Relaxed structures: SiC

In SiC, one C atom in 16 was replaced by B, N or P. All runs used one cell of 32 atoms, in which the atoms and the lattice relaxed.

B substituting for C in SiC (F-43m), 1 in 16, relaxed in PBEsol (VASP):
{"group": "I-43m", "cell": {"a": 8.758}, "sites": [["B", "2a", 0, 0, 0], ["C", "6b", 0, 0, 0.5], ["C", "24g", 0.0001, 0.2519, 0.7481], ["Si", "8c", 0.128, 0.128, 0.128], ["Si", "24g", 0.1242, 0.1242, 0.6253]]}

N substituting for C in SiC (F-43m), 1 in 16, spin-polarized, relaxed in PBEsol (VASP):
{"group": "I-43m", "cell": {"a": 8.695}, "sites": [["C", "6b", 0, 0, 0.5], ["C", "24g", 0.0006, 0.2489, 0.7511], ["N", "2a", 0, 0, 0], ["Si", "8c", 0.1272, 0.1272, 0.1272], ["Si", "24g", 0.1253, 0.3741, 0.3741]]}
